Crystal record: NbCrGe (P3m1)

This crystal was derived from NbCrC (P3m1; itself made from Nb2C by substitution) by replacing C by Ge.

Method
We optimised the atoms and lattice with plane-wave PBEsol in VASP, keeping the symmetry. For comparison we relaxed it with the machine-learned potential SevenNet-l3i5.

Computing times, on virtual CPUs of a shared server
Method | k-points | One run
PBEsol (VASP) | 11×11×7 | not given
r2SCAN (GPAW) | 11×11×7 | 2.3 min on 2 CPUs
SevenNet-l3i5 | n/a | under 1 s on 1 CPU
One run is the wall time to compute the 3-atom cell from scratch, at fixed geometry with those k-points, plus any analysis of its bands, orbitals and charges, which differs between methods.

The cell's proportions changed by 26% as it relaxed. A machine-learned potential finds that this structure, once disturbed, distorts and gains at least 182 meV per atom. PBEsol: This metal's shear constants change too much with the k-mesh or smearing to give. The properties listed below are for a state with no moment on Cr. The plasma energy is the unscreened one, from the bands' slopes on the Fermi surface, which was sampled on a fine grid of its own, and not on the k-mesh. It is not the plasmon's energy, which is shifted by transitions between bands. Among metals that have been measured, Drude fits to optical data mostly come within 10% of such values for simple and noble metals. They are up to about 40% lower for transition metals and their compounds, and lower still for strongly correlated ones. The mean over directions is a root mean square. The product ρλ of resistivity and mean free path follows from the Fermi surface alone, which was sampled on a fine grid of its own, and not on the k-mesh. It assumes one mean free path λ for all electrons, and gives neither ρ nor λ by itself. The smaller it is, the less resistivity a thin film's or wire's surfaces add. As a guide to real films it is rough: among metals that have been measured, fits to resistivity against thickness match it for some, and are larger for most, at times tenfold. The mean over directions is a harmonic one.

Structure
The crystal is trigonal (P3m1). Its primitive cell in extended XYZ format, in Å:
3
Lattice="3.0307 0 0 -1.5153 2.6247 0 0 0 5.7895" pbc="T T T"
Ge 0 0 5.685
Cr 1.515 0.875 3.855
Nb 0 1.75 2.039

Properties
Formation energy (eV/atom): PBEsol gives 0.221, SevenNet-l3i5 gives 0.131
Volume per atom (Å³): PBEsol gives 15.35, SevenNet-l3i5 gives 15.72
Drude plasma energy (mean over directions), in eV: PBEsol gives 3.93
Resistivity times mean free path, ρλ (mean over directions), in 10⁻¹⁶ Ω m²: PBEsol gives 12.9

It has no band gap in PBEsol, and the states at the Fermi level are mainly Cr d and Nb d.

Stability
At 0 K, PBEsol finds no imaginary vibration at the zone centre, though SevenNet-l3i5 finds it unstable against strain. In PBEsol it is unstable against its elements.